Relaxed structures: Ce3ZrO8

Biaxial strain was applied to Ce3ZrO8 in the (010) plane. Positive strain is tensile. The atoms and the rest of the lattice relaxed, so that the only stress is the imposed one.

Ce3ZrO8 (C2/c), relaxed in PBEsol:
{"group": "C2/c", "cell": {"a": 10.634, "b": 10.697, "c": 5.344, "beta": 90.49}, "sites": [["Ce", "4e", 0, 0.1263, 0.25], ["Ce", "8f", 0.2452, 0.3766, 0.2423], ["O", "8f", 0.1189, 0.4875, 0.9565], ["O", "8f", 0.1211, 0.2642, 0.5226], ["O", "8f", 0.1236, 0.2448, 0.0087], ["O", "8f", 0.1274, 0.0068, 0.4977], ["Zr", "4e", 0, 0.3704, 0.75]]}

Ce3ZrO8 (C2/c), +1.2% biaxial strain in the (010) plane, relaxed in PBEsol:
{"group": "C2/c", "cell": {"a": 10.761, "b": 10.64, "c": 5.408, "beta": 90.51}, "sites": [["Ce", "4e", 0, 0.1259, 0.25], ["Ce", "8f", 0.2452, 0.377, 0.2409], ["O", "8f", 0.1197, 0.4861, 0.9458], ["O", "8f", 0.1208, 0.2641, 0.5247], ["O", "8f", 0.1239, 0.2438, 0.0117], ["O", "8f", 0.1276, 0.0073, 0.4968], ["Zr", "4e", 0, 0.3679, 0.75]]}

Ce3ZrO8 (C2/c), +2.4% biaxial strain in the (010) plane, relaxed in PBEsol:
{"group": "C2/c", "cell": {"a": 10.888, "b": 10.581, "c": 5.473, "beta": 90.51}, "sites": [["Ce", "4e", 0, 0.1258, 0.25], ["Ce", "8f", 0.2454, 0.3774, 0.2397], ["O", "8f", 0.1204, 0.2636, 0.5271], ["O", "8f", 0.1207, 0.4851, 0.9339], ["O", "8f", 0.1241, 0.2435, 0.0153], ["O", "8f", 0.1277, 0.0075, 0.4951], ["Zr", "4e", 0, 0.3656, 0.75]]}

Ce3ZrO8 (C2/c), +3.6% biaxial strain in the (010) plane, relaxed in PBEsol:
{"group": "C2/c", "cell": {"a": 11.016, "b": 10.521, "c": 5.537, "beta": 90.51}, "sites": [["Ce", "4e", 0, 0.126, 0.25], ["Ce", "8f", 0.246, 0.3777, 0.2389], ["O", "8f", 0.1199, 0.2628, 0.5299], ["O", "8f", 0.1216, 0.4848, 0.9215], ["O", "8f", 0.1241, 0.2439, 0.019], ["O", "8f", 0.1278, 0.0072, 0.4922], ["Zr", "4e", 0, 0.3636, 0.75]]}

Ce3ZrO8 (C2/c), +3.6% biaxial strain in the (010) plane, other dimensions held, relaxed in PBEsol:
{"group": "C2/c", "cell": {"a": 11.016, "b": 10.697, "c": 5.537, "beta": 90.51}, "sites": [["Ce", "4e", 0, 0.1254, 0.25], ["Ce", "8f", 0.2448, 0.3787, 0.2364], ["O", "8f", 0.1195, 0.2636, 0.5252], ["O", "8f", 0.1231, 0.481, 0.9124], ["O", "8f", 0.1241, 0.2423, 0.0165], ["O", "8f", 0.1279, 0.0081, 0.4943], ["Zr", "4e", 0, 0.3592, 0.75]]}
